Computed properties of TiTa2W2N5 (P3m1)

TiTa2W2N5 was derived from TiNb2W2N5 (P3m1; itself made from NbN by substitution) by replacing Nb by Ta.

Method
Structure relaxed by PBEsol in the program VASP. Relaxed separately: the machine-learned potential PET-OMat-S and LAK (VASP).

Computing times, on virtual CPUs of a shared server
Method | k-points | One run
PBEsol (VASP) | 12×12×2 | 2.5 min on 2 CPUs
LAK (VASP) | 12×12×2 | 3.9 min on 8 CPUs
PET-OMat-S | n/a | under 1 s on 1 CPU
One run is the wall time to compute the 10-atom cell from scratch, at fixed geometry with those k-points, plus any analysis of its bands, orbitals and charges, which differs between methods.

The density of states is a broadened average over interpolated bands, and can be 20% or more from the value at the Fermi level itself.

Properties
Property | Method and value
Formation energy (eV/atom) | PBEsol gives −1.049, PET-OMat-S gives −0.919, LAK gives −0.889
Volume per atom (Å³) | PBEsol gives 10.21, PET-OMat-S gives 10.51, LAK gives 10.57
Bulk modulus (GPa) | PET-OMat-S gives 326
Density of states at E_F (states/eV per atom) | PBEsol gives 0.31, LAK gives 0.25

It has no band gap in PBEsol, and the states at the Fermi level are mainly W d and Ta d.

Stability
At 0 K, PET-OMat-S finds no imaginary vibration in a supercell of 40 atoms.

Structure
The crystal is trigonal (P3m1). Its primitive cell in POSCAR format:
TiTa2W2N5
1.0
0 -2.5007 1.4438
0 2.5007 1.4438
-14.1353 0 0
N Ti Ta W
5 1 2 2
Direct
0.6667 0.3333 0.0017
0.6667 0.3333 0.1969
0.6667 0.3333 0.4008
0.6667 0.3333 0.5984
0.6667 0.3333 0.8018
0 0 0.9005
0 0 0.2989
0 0 0.7037
0 0 0.0964
0 0 0.5008